Relaxed structures: GaAlO3

One point defect at a time was put into GaAlO3: Al vacancy (6-fold site); Ga vacancy (6-fold site). The perfect cell has 30 atoms. Its lattice was held, and the atoms relaxed.

A neutral Al vacancy (6-fold site) in GaAlO3 (Cm), 30-atom cell, spin-polarized, relaxed in PBE (VASP):
29
Lattice="-1.3749 3.0115 5.6062 -4.7361 1.5057 -5.6091 -6.111 -4.5172 -0.0029" pbc="T T T"
O -5.117 0.003 -4.2
Ga -9.217 -1.531 -3.777
O -7.38 -1.234 -3.256
O -3.498 1.529 -2.564
O -9.465 0.032 -2.44
Al -7.586 0.023 -1.832
O -5.737 3.031 -1.499
O -5.813 -3.038 -1.38
O -5.763 -0.009 -1.433
Ga -4.761 -1.524 -1.184
Ga -10.824 0.001 -1.159
Ga -4.71 1.507 -1.184
O -7.847 1.511 -0.62
O -8.083 -1.19 -0.485
O -2.005 -0.315 -0.468
O -4.285 -1.495 0.599
O -10.201 -0.019 0.58
O -4.284 1.492 0.599
Al -7.48 1.542 1.127
O -6.557 -3.011 1.208
Al -7.543 -1.495 1.193
Al -1.375 -0.037 1.187
O -6.62 0.007 1.572
Ga -4.615 0.01 1.78
Ga -4.545 3.021 1.838
O -2.687 2.754 2.403
O -2.641 0.007 2.475
O -4.738 1.453 3.196
Al -2.857 1.492 3.796

A neutral Ga vacancy (6-fold site) in GaAlO3 (Cm), 30-atom cell, spin-polarized, relaxed in PBE (VASP):
29
Lattice="-1.3749 3.0115 5.6062 -4.7361 1.5057 -5.6091 -6.111 -4.5172 -0.0029" pbc="T T T"
O -5.233 0.015 -4.221
O -7.282 -1.52 -3.034
O -9.435 0.16 -2.38
O -3.35 1.354 -2.339
Al -7.68 -2.989 -1.837
Al -7.649 -0.001 -1.832
O -5.745 3.022 -1.568
O -5.804 -0.017 -1.43
O -5.814 -3.018 -1.28
Ga -10.814 -0.005 -1.184
Ga -4.754 1.496 -1.155
Ga -4.738 -1.504 -1.134
O -7.989 -1.483 -0.619
O -1.797 -0.033 -0.622
O -7.853 1.519 -0.62
O -3.919 -1.298 0.509
O -10.068 -0.214 0.503
O -4.29 1.515 0.635
Al -7.611 -1.478 1.138
Al -1.476 -0.019 1.139
Al -7.554 1.506 1.143
O -6.716 -3 1.329
O -6.62 -0.018 1.416
Ga -4.665 -0.042 1.79
Ga -4.675 3.057 1.817
O -8.781 -1.508 2.506
O -2.657 0.021 2.49
O -4.745 1.491 3.187
Al -2.888 1.485 3.794
